Relaxed structures: Ti4C3N

In Ti4C3N, one N atom in 4 was replaced by O, F or S. All runs used one cell of 32 atoms, in which the atoms and the lattice relaxed.

O substituting for N in Ti4C3N (Pm-3m), 1 in 4, relaxed in PBEsol:
{"group": "Im-3m", "cell": {"a": 8.541}, "sites": [["C", "24h", 0, 0.2494, 0.2494], ["N", "6b", 0, 0, 0.5], ["O", "2a", 0, 0, 0], ["Ti", "8c", 0.25, 0.25, 0.25], ["Ti", "12d", 0, 0.25, 0.5], ["Ti", "12e", 0, 0, 0.2558]]}

F substituting for N in Ti4C3N (Pm-3m), 1 in 4, relaxed in PBEsol:
{"group": "Im-3m", "cell": {"a": 8.574}, "sites": [["C", "24h", 0, 0.2484, 0.2484], ["F", "2a", 0, 0, 0], ["N", "6b", 0, 0, 0.5], ["Ti", "8c", 0.25, 0.25, 0.25], ["Ti", "12d", 0, 0.25, 0.5], ["Ti", "12e", 0, 0, 0.2669]]}

S substituting for N in Ti4C3N (Pm-3m), 1 in 4, relaxed in PBEsol:
{"group": "Im-3m", "cell": {"a": 8.632}, "sites": [["C", "24h", 0, 0.2506, 0.2506], ["N", "6b", 0, 0, 0.5], ["S", "2a", 0, 0, 0], ["Ti", "8c", 0.25, 0.25, 0.25], ["Ti", "12d", 0, 0.25, 0.5], ["Ti", "12e", 0, 0, 0.2667]]}
